AgGaOS (P3m1)

This crystal was built from AgInOS (P3m1; itself made from ZnO by substitution) by replacing In by Ga.

PBEsol: plane-wave DFT (VASP), gave the structure
MACE-MPA-0: machine-learned potential, relaxed for itself

Computing times, on virtual CPUs of a shared server
Method | k-points | One run
PBEsol (VASP) | 12×12×6 | 76 s on 1 CPU
r2SCAN (VASP) | 12×12×6 | 4.9 min on 1 CPU
MACE-MPA-0 | n/a | under 1 s on 1 CPU
One run is the wall time to compute the 4-atom cell from scratch, at fixed geometry with those k-points, plus any analysis of its bands, orbitals and charges, which differs between methods.

A machine-learned potential finds that this structure, once disturbed, distorts and gains at least 143 meV per atom. The density of states is a broadened average over interpolated bands, and can be 20% or more from the value at the Fermi level itself. The formation energy's elemental references include the S8 molecule. The Fermi velocity is from interpolated bands, which at times puts it 10 to 20% too low.

The crystal is trigonal (P3m1). Its primitive cell in POSCAR format:
AgGaOS
1.0
3.3515 0 0
-1.6757 2.9025 0
0 0 6.6873
O S Ag Ga
1 1 1 1
Direct
0.6667 0.3333 0.4004
0 0 0.82
0.6667 0.3333 0.0534
0 0 0.4868

At 0 K, MACE-MPA-0 finds it unstable, with imaginary vibration at the zone centre (down to 25i cm⁻¹).

Formation energy (eV/atom): PBEsol gives −0.553, MACE-MPA-0 gives −0.557
Volume per atom (Å³): PBEsol gives 16.26, MACE-MPA-0 gives 17.36
Density of states at E_F (states/eV per atom): PBEsol gives 0.39
Mean Fermi velocity (10⁵ m/s): PBEsol gives 2.6

It has no band gap in PBEsol.